Computed properties of Fe5Pt3 (Im-3m)

Fe5Pt3 was built from Fe5Co3 (Im-3m) by replacing Co by Pt.

Method
PBE: plane-wave DFT (GPAW), gave the structure
MACE-MPA-0: machine-learned potential, relaxed for itself

Computing times, on virtual CPUs of a shared server
Method | k-points | One run
PBE (GPAW) | 9×9×9 | 3.7 min on 8 CPUs
revTPSS (VASP) | 9×9×9 | not given
MACE-MPA-0 | n/a | under 1 s on 1 CPU
One run is the wall time to compute the 8-atom cell from scratch, at fixed geometry with those k-points, plus any analysis of its bands, orbitals and charges, which differs between methods.

A machine-learned potential finds that this structure, once disturbed, distorts and gains at least 96 meV per atom. The density of states is a broadened average over interpolated bands, and can be 20% or more from the value at the Fermi level itself. Bulk Fe5Pt3 was computed with parallel spins. At its relaxed geometry under PBE, one antiparallel start ends about 250 meV per magnetic atom higher, and no other order was tried.

Structure
The crystal is cubic (Im-3m). Its primitive cell in POSCAR format:
Fe5Pt3
1.0
-3.0214 3.0214 3.0214
3.0214 -3.0214 3.0214
3.0214 3.0214 -3.0214
Fe Pt
5 3
Direct
0 0 0
0 0 0.5
0 0.5 0
0.5 0 0
0.5 0.5 0.5
0 0.5 0.5
0.5 0.5 0
0.5 0 0.5

Properties
Method | Formation energy (eV/atom) | Spin moment per atom (μB) | Volume per atom (Å³) | Density of states at E_F (states/eV per atom)
PBE | −0.044 | 1.97 | 13.79 | 1.31
MACE-MPA-0 | −0.098 | n/a | 13.80 | n/a

It has no band gap in PBE, and the states at the Fermi level are mainly Fe d and Pt d. The force field EAM disagrees on the volume per atom, giving 11.87 Å³.

Stability
At 0 K, MACE-MPA-0 finds it unstable against strain.